Relaxed structures: ScPdAuZn

One point defect at a time was put into ScPdAuZn: Pd-on-Zn antisite; Sc-on-Pd antisite; Au-on-Pd antisite. The perfect cell has 32 atoms. Its lattice was held, and the atoms relaxed.

ScPdAuZn (F-43m), relaxed in PBEsol:
{"group": "F-43m", "cell": {"a": 6.372}, "sites": [["Au", "4c", 0.25, 0.25, 0.25], ["Pd", "4d", 0.25, 0.25, 0.75], ["Sc", "4a", 0, 0, 0], ["Zn", "4b", 0, 0, 0.5]]}

ScPdAuZn (F-43m), relaxed in r2SCAN+SOC:
{"group": "F-43m", "cell": {"a": 6.412}, "sites": [["Au", "4c", 0.25, 0.25, 0.25], ["Pd", "4d", 0.25, 0.25, 0.75], ["Sc", "4a", 0, 0, 0], ["Zn", "4b", 0, 0, 0.5]]}

A neutral Pd-on-Zn antisite in ScPdAuZn (F-43m), 32-atom cell, relaxed in r2SCAN:
{"group": "F-43m", "cell": {"a": 12.841}, "sites": [["Au", "16e", 0.1217, 0.1217, 0.8783], ["Au", "16e", 0.1266, 0.1266, 0.3734], ["Pd", "4d", 0.25, 0.25, 0.75], ["Pd", "16e", 0.1208, 0.1208, 0.6208], ["Pd", "16e", 0.1266, 0.1266, 0.1266], ["Sc", "4a", 0, 0, 0], ["Sc", "4b", 0, 0, 0.5], ["Sc", "24g", 0.0055, 0.25, 0.75], ["Zn", "4c", 0.25, 0.25, 0.25], ["Zn", "24f", 0, 0, 0.2504]]}

A neutral Pd-on-Zn antisite in ScPdAuZn (F-43m), 32-atom cell, relaxed in PBEsol:
{"group": "F-43m", "cell": {"a": 12.745}, "sites": [["Au", "16e", 0.1219, 0.1219, 0.8781], ["Au", "16e", 0.1264, 0.1264, 0.3736], ["Pd", "4d", 0.25, 0.25, 0.75], ["Pd", "16e", 0.1211, 0.1211, 0.6211], ["Pd", "16e", 0.1264, 0.1264, 0.1264], ["Sc", "4a", 0, 0, 0], ["Sc", "4b", 0, 0, 0.5], ["Sc", "24g", 0.0054, 0.25, 0.75], ["Zn", "4c", 0.25, 0.25, 0.25], ["Zn", "24f", 0, 0, 0.2503]]}

A neutral Pd-on-Zn antisite in ScPdAuZn (F-43m), 32-atom cell, relaxed in r2SCAN+SOC:
{"group": "F-43m", "cell": {"a": 12.824}, "sites": [["Au", "16e", 0.1216, 0.1216, 0.8784], ["Au", "16e", 0.1265, 0.1265, 0.3735], ["Pd", "4d", 0.25, 0.25, 0.75], ["Pd", "16e", 0.1208, 0.1208, 0.6208], ["Pd", "16e", 0.1266, 0.1266, 0.1266], ["Sc", "4a", 0, 0, 0], ["Sc", "4b", 0, 0, 0.5], ["Sc", "24g", 0.0055, 0.25, 0.75], ["Zn", "4c", 0.25, 0.25, 0.25], ["Zn", "24f", 0, 0, 0.2503]]}

A neutral Sc-on-Pd antisite in ScPdAuZn (F-43m), 32-atom cell, relaxed in r2SCAN:
{"group": "F-43m", "cell": {"a": 12.841}, "sites": [["Au", "4a", 0, 0, 0], ["Au", "4b", 0, 0, 0.5], ["Au", "24g", 0.0085, 0.25, 0.75], ["Pd", "4c", 0.25, 0.25, 0.25], ["Pd", "24f", 0, 0, 0.2477], ["Sc", "4d", 0.25, 0.25, 0.75], ["Sc", "16e", 0.118, 0.118, 0.618], ["Sc", "16e", 0.1267, 0.1267, 0.1267], ["Zn", "16e", 0.1203, 0.1203, 0.8797], ["Zn", "16e", 0.1275, 0.1275, 0.3725]]}

A neutral Sc-on-Pd antisite in ScPdAuZn (F-43m), 32-atom cell, relaxed in PBEsol:
{"group": "F-43m", "cell": {"a": 12.745}, "sites": [["Au", "4a", 0, 0, 0], ["Au", "4b", 0, 0, 0.5], ["Au", "24g", 0.007, 0.25, 0.75], ["Pd", "4c", 0.25, 0.25, 0.25], ["Pd", "24f", 0, 0, 0.2481], ["Sc", "4d", 0.25, 0.25, 0.75], ["Sc", "16e", 0.1186, 0.1186, 0.6186], ["Sc", "16e", 0.1265, 0.1265, 0.1265], ["Zn", "16e", 0.1206, 0.1206, 0.8794], ["Zn", "16e", 0.1271, 0.1271, 0.3729]]}

A neutral Sc-on-Pd antisite in ScPdAuZn (F-43m), 32-atom cell, relaxed in r2SCAN+SOC:
{"group": "F-43m", "cell": {"a": 12.824}, "sites": [["Au", "4a", 0, 0, 0], ["Au", "4b", 0, 0, 0.5], ["Au", "24g", 0.0086, 0.25, 0.75], ["Pd", "4c", 0.25, 0.25, 0.25], ["Pd", "24f", 0, 0, 0.2478], ["Sc", "4d", 0.25, 0.25, 0.75], ["Sc", "16e", 0.1181, 0.1181, 0.6181], ["Sc", "16e", 0.1267, 0.1267, 0.1267], ["Zn", "16e", 0.1203, 0.1203, 0.8797], ["Zn", "16e", 0.1276, 0.1276, 0.3724]]}

A neutral Au-on-Pd antisite in ScPdAuZn (F-43m), 32-atom cell, relaxed in r2SCAN:
{"group": "F-43m", "cell": {"a": 12.841}, "sites": [["Au", "4a", 0, 0, 0], ["Au", "4b", 0, 0, 0.5], ["Au", "4d", 0.25, 0.25, 0.75], ["Au", "24g", 0.002, 0.25, 0.25], ["Pd", "4c", 0.25, 0.25, 0.25], ["Pd", "24f", 0, 0, 0.25], ["Sc", "16e", 0.1241, 0.1241, 0.6241], ["Sc", "16e", 0.1249, 0.1249, 0.1249], ["Zn", "16e", 0.1237, 0.1237, 0.8763], ["Zn", "16e", 0.1249, 0.1249, 0.3751]]}

A neutral Au-on-Pd antisite in ScPdAuZn (F-43m), 32-atom cell, relaxed in PBEsol:
{"group": "F-43m", "cell": {"a": 12.745}, "sites": [["Au", "4a", 0, 0, 0], ["Au", "4b", 0, 0, 0.5], ["Au", "4d", 0.25, 0.25, 0.75], ["Au", "24g", 0.0017, 0.25, 0.25], ["Pd", "4c", 0.25, 0.25, 0.25], ["Pd", "24f", 0, 0, 0.25], ["Sc", "16e", 0.124, 0.124, 0.624], ["Sc", "16e", 0.1249, 0.1249, 0.1249], ["Zn", "16e", 0.1237, 0.1237, 0.8763], ["Zn", "16e", 0.1249, 0.1249, 0.3751]]}

A neutral Au-on-Pd antisite in ScPdAuZn (F-43m), 32-atom cell, relaxed in r2SCAN+SOC:
{"group": "F-43m", "cell": {"a": 12.824}, "sites": [["Au", "4a", 0, 0, 0], ["Au", "4b", 0, 0, 0.5], ["Au", "4d", 0.25, 0.25, 0.75], ["Au", "24g", 0.0021, 0.25, 0.25], ["Pd", "4c", 0.25, 0.25, 0.25], ["Pd", "24f", 0, 0, 0.25], ["Sc", "16e", 0.1243, 0.1243, 0.6243], ["Sc", "16e", 0.1249, 0.1249, 0.1249], ["Zn", "16e", 0.1238, 0.1238, 0.8762], ["Zn", "16e", 0.1248, 0.1248, 0.3752]]}
